Relaxed structures: NaTlS3

In NaTlS3, a fraction x of the S atoms was replaced by Se. Every composition used one cell of 10 atoms with 6 of these sites, and the atoms and the lattice relaxed.

NaTlSeS2 (Cc), relaxed in r2SCAN:
{"group": "Cc", "cell": {"a": 10.376, "b": 7.215, "c": 8.829, "beta": 123.87}, "sites": [["Na", "4a", 0.2597, 0.2728, 0.5061], ["S", "4a", 0.0648, 0.2419, 0.0542], ["S", "4a", 0.1789, 0.4822, 0.1965], ["Se", "4a", 0.2149, 0.0003, 0.2273], ["Tl", "4a", 0.4204, 0.244, 0.1162]]}

NaTlSe2S (Cm), relaxed in PBEsol:
{"group": "Cm", "cell": {"a": 8.85, "b": 7.344, "c": 4.241, "beta": 106.65}, "sites": [["Na", "2a", 0.0006, 0, 0.0364], ["S", "2a", 0.2662, 0, 0.6076], ["Se", "4b", 0.2331, 0.2481, 0.9018], ["Tl", "2a", 0.0553, 0.5, 0.3297]]}

Na2Tl2Se5S (Cm), relaxed in r2SCAN (doubtful: it relaxed to a cell whose proportions differ from the given one's by over 8%):
{"group": "Cm", "cell": {"a": 10.492, "b": 7.496, "c": 8.976, "beta": 125.16}, "sites": [["Na", "2a", 0.0065, 0, 0.4949], ["Na", "2a", 0.4919, 0.5, 0.0017], ["S", "2a", 0.2383, 0.5, 0.0558], ["Se", "2a", 0.2436, 0.5, 0.5426], ["Se", "4b", 0.2605, 0.2561, 0.2175], ["Se", "4b", 0.2654, 0.2485, 0.7203], ["Tl", "2a", 0.4379, 0, 0.1075], ["Tl", "2a", 0.4531, 0, 0.6225]]}

NaTlSe3 (Cm), relaxed in PBEsol:
{"group": "Cm", "cell": {"a": 9.313, "b": 7.477, "c": 3.968, "beta": 110.03}, "sites": [["Na", "2a", 0.4762, 0.5, 0.8511], ["Se", "2a", 0.2555, 0, 0.5878], ["Se", "4b", 0.2502, 0.2521, 0.9906], ["Tl", "2a", 0.0563, 0.5, 0.3572]]}

NaTlSe3 (Cm), relaxed in r2SCAN (doubtful: it relaxed to a cell whose proportions differ from the given one's by over 8%):
{"group": "Cm", "cell": {"a": 9.157, "b": 7.573, "c": 4.429, "beta": 108.92}, "sites": [["Na", "2a", 0.4947, 0.5, 0.964], ["Se", "2a", 0.2563, 0, 0.6091], ["Se", "4b", 0.2402, 0.2504, 0.9292], ["Tl", "2a", 0.057, 0.5, 0.3458]]}
